Monoclinic Sr2CaMgCu4Sb4 from first principles

Sr2CaMgCu4Sb4 was modelled from SrCaCu2P2 (P-3m1) by replacing 50% of the Ca by Mg in an ordered pattern, then replacing P by Sb.

Method
The geometry is from r2SCAN (our DFT code, 500 eV cutoff) under symmetry constraints. Values from PBEsol (Quantum ESPRESSO) and the machine-learned potential PET-OMat-S follow a separate relaxation.

Computing times, on virtual CPUs of a shared Intel Xeon server
Method | k-points | One run
r2SCAN (our DFT code) | 9×6×9 | 2.8 min on 8 CPUs
PBEsol (Quantum ESPRESSO) | 9×6×9 | not given
HSE06 (our DFT code) | 9×6×9 | 8.2 min on 16 CPUs
PET-OMat-S | n/a | under 1 s on 1 CPU
One run is the wall time to compute the 12-atom cell from scratch, at fixed geometry with those k-points, plus any analysis of its bands, orbitals and charges, which differs between methods.

The density of states is a broadened average over interpolated bands, and can be 20% or more from the value at the Fermi level itself.

Structure
data_Sr2CaMgCu4Sb4
_symmetry_space_group_name_H-M 'C2/m'
_symmetry_Int_Tables_number 12
_cell_length_a 18.226
_cell_length_b 4.45
_cell_length_c 7.728
_cell_angle_alpha 90
_cell_angle_beta 114.74
_cell_angle_gamma 90
loop_
_atom_site_label
_atom_site_fract_x
_atom_site_fract_y
_atom_site_fract_z
Sb1 0.1166 0 0.7875
Sb2 0.617 0 0.2831
Mg1 0 0 0
Ca1 0 0.5 0.5
Cu1 0.1079 0 0.4405
Cu2 0.4007 0 0.0618
Sr1 0.2498 0 0.2474

Properties
Property | Method and value
Formation energy (eV/atom) | r2SCAN gives −0.657, PBEsol gives −0.563, PET-OMat-S gives −0.538
Volume per atom (Å³) | r2SCAN gives 23.72, PBEsol gives 22.68, PET-OMat-S gives 23.78
Bulk modulus (GPa) | PET-OMat-S gives 46
Density of states within 0.4 eV of E_F (states/eV per atom) | r2SCAN gives 0.09, PBEsol gives 0.12
Highest phonon at Γ (cm⁻¹) | PET-OMat-S gives 210

It has no band gap in r2SCAN. It has none in HSE06 either.

Stability
At 0 K, PBEsol in our DFT code finds a vibration that is very soft or unstable.